Crystal record: W3Mo3Pt2 (P-4m2)

The starting structure is that of Mo3Pt (Pm-3m), with half of the Mo replaced by W in one ordered arrangement.

Structure relaxed by r2SCAN in our DFT code. Relaxed separately: the hybrid HSE06 (our DFT code), PBEsol (our DFT code) and the machine-learned potential PET-OMat-S.

Computing times, on virtual CPUs of a shared AMD EPYC server
Method | k-points | One run
r2SCAN (our DFT code) | 9×9×5 | 67 s on 1 CPU
r2SCAN (GPAW) | 9×9×5 | not given
PBEsol (our DFT code) | 9×9×5 | 40 s on 1 CPU
r2SCAN+SOC (our DFT code) | 9×9×5 | 82 s on 2 CPUs
HSE06 (our DFT code) | 7×7×4 | 64 s on 4 CPUs
PET-OMat-S | n/a | under 1 s on 1 CPU
One run is the wall time to compute the 8-atom cell from scratch, at fixed geometry with those k-points, plus any analysis of its bands, orbitals and charges, which differs between methods.

HSE06 tends to make a metal's bands too wide and its moments too large, so a GGA is often nearer to measurement. The density of states is a broadened average over interpolated bands, and can be 20% or more from the value at the Fermi level itself.

Property | r2SCAN | HSE06 | PBEsol | PET-OMat-S
Formation energy (eV/atom) | −0.030 | 0.006 | −0.070 | −0.050
Volume per atom (Å³) | 15.48 | 15.32 | 15.25 | 15.72
Bulk modulus (GPa) | n/a | n/a | 305 | 261
Density of states at E_F (states/eV per atom) | 0.75 | 0.65 | 0.80 | n/a
Shear modulus (GPa) | n/a | n/a | 130 | 94
Debye temperature from elasticity (K) | n/a | n/a | 375 | 322
Highest phonon at Γ (cm⁻¹) | n/a | 233 | 228 | 209

It has no band gap in r2SCAN, and the states at the Fermi level are mainly Mo d and W d. It has none in HSE06 either. The force field EAM disagrees on the shear modulus, giving 35 GPa.

At 0 K, PBEsol finds no imaginary vibration at the zone centre, though PET-OMat-S finds it unstable, with imaginary vibration in a supercell of 32 atoms (down to 30i cm⁻¹).

{"space_group": "P-4m2 (No. 115)", "abc_angstrom": [3.964, 3.964, 7.882], "angles": [90, 90, 90], "sites": [["Mo", "2g", 0, 0.5, 0.2503], ["Mo", "1c", 0.5, 0.5, 0.5], ["W", "1b", 0.5, 0.5, 0], ["W", "2g", 0.5, 0, 0.2504], ["Pt", "1a", 0, 0, 0], ["Pt", "1d", 0, 0, 0.5]]}